YTa4Mn5 (P4/mmm)

This crystal was modelled from YHf4Co5 (P4/mmm) by replacing Co by Mn, then replacing Hf by Ta.

PBEsol: plane-wave DFT (GPAW), gave the structure
PET-OMat-S: machine-learned potential, relaxed for itself
r2SCAN: meta-GGA DFT (VASP), at the PBEsol geometry
MS-PBEl: meta-GGA DFT (VASP), at the PBEsol geometry

Computing times, on virtual CPUs of a shared Intel Xeon server
Method | k-points | One run
PBEsol (GPAW) | 10×10×2 | 8.4 min on 8 CPUs
r2SCAN (VASP) | 10×10×2 | not given
MS-PBEl (VASP) | 10×10×2 | not given
PET-OMat-S | n/a | under 1 s on 1 CPU
PBEsol+DMFT (w2dynamics) | 12×12×2 | not given
One run is the wall time to compute the 10-atom cell from scratch, at fixed geometry with those k-points, plus any analysis of its bands, orbitals and charges, which differs between methods. DMFT's k-points and times are for primitive cells, which can have fewer atoms, and one run covers its bands and all the iterations of its loop.

The formation energy's elemental references include antiferromagnetic fcc Mn. MS-PBEl is a meta-GGA “made simple”, meant for molecules on metals. The density of states is a broadened average over interpolated bands, and can be 20% or more from the value at the Fermi level itself. The spins were started parallel, and another order may lie lower.

Tetragonal, P4/mmm (No. 123), with a = 3.063 Å, c = 15.653 Å
Mn 1d (1/2, 1/2, 1/2), 2h (1/2, 1/2, 0.1221), 2h (1/2, 1/2, 0.3094)
Y 1a (0, 0, 0)
Ta 2g (0, 0, 0.2089), 2g (0, 0, 0.4033)

Property | Method and value
Formation energy (eV/atom) | PBEsol gives −0.108, PET-OMat-S gives −0.132
Spin moment per atom (μB) | PBEsol gives 0.09, r2SCAN gives 0.44, MS-PBEl gives 0.00
Volume per atom (Å³) | PBEsol gives 14.69, PET-OMat-S gives 15.15
Bulk modulus (GPa) | PET-OMat-S gives 168
Density of states at E_F (states/eV per atom) | PBEsol gives 0.85, r2SCAN gives 0.63, MS-PBEl gives 0.75

It has no band gap in PBEsol, and the states at the Fermi level are mainly Mn d. Dynamical mean-field theory (PBEsol+DMFT in w2dynamics; U = 6 eV and J = 0.76 eV on Mn d) describes the paramagnet at 600 K. Such results depend on U and J. The paramagnet is a Fermi liquid. It has a mass enhancement of 1.4 and no large unscreened d moment.

At 0 K, PET-OMat-S finds no imaginary vibration in a supercell of 40 atoms.